Computed properties of BeAu4O6 (R-3m)

This crystal was modelled from BeCu4O6 (R-3m; itself made from MgAg4O6 by substitution) by replacing Cu by Au.

The geometry is from PBE (VASP, 520 eV cutoff) under symmetry constraints. Single-point runs followed with rSCAN (VASP). Values from the machine-learned potential SevenNet-l3i5 follow a separate relaxation.

Computing times, on virtual CPUs of a shared server
Method | k-points | One run
PBE (VASP) | 6×6×6 | 1.8 min on 2 CPUs
rSCAN (VASP) | 6×6×6 | 5.4 min on 4 CPUs
SevenNet-l3i5 | n/a | 1 s on 1 CPU
One run is the wall time to compute the 11-atom cell from scratch, at fixed geometry with those k-points, plus any analysis of its bands, orbitals and charges, which differs between methods.

A machine-learned potential finds that this structure, once disturbed, distorts and gains at least 73 meV per atom.

The crystal is trigonal (R-3m). Its primitive cell in extended XYZ format, in Å:
11
Lattice="3.4107 1.9692 4.158 -3.4107 1.9692 4.158 0 -3.9384 4.158" pbc="T T T"
Be 0 0 6.237
O 0 1.507 7.369
O 1.305 -0.753 7.369
O -1.305 0.753 5.105
O 0 -1.507 5.105
O -1.305 -0.753 7.369
O 1.305 0.753 5.105
Au -1.705 -0.985 4.158
Au 0 1.969 4.158
Au 1.705 -0.985 4.158
Au 0 0 0

Be has 6 O at 1.88 Å.

At 0 K, SevenNet-l3i5 finds it unstable, with imaginary vibration at the zone centre (down to 206i cm⁻¹).

Property | Method and value
Band gap (eV) | PBE gives 0.39, rSCAN gives 0.56
Formation energy (eV/atom) | PBE gives −0.379, SevenNet-l3i5 gives −0.303
Volume per atom (Å³) | PBE gives 15.23, SevenNet-l3i5 gives 15.42
Harmonic-mean electron mass (m_e) | PBE gives 1.098
Harmonic-mean hole mass (m_e) | PBE gives 1.29

In PBE the gap is indirect; the valence edge is mainly Au d and O p; the conduction edge is mainly Au d and O p.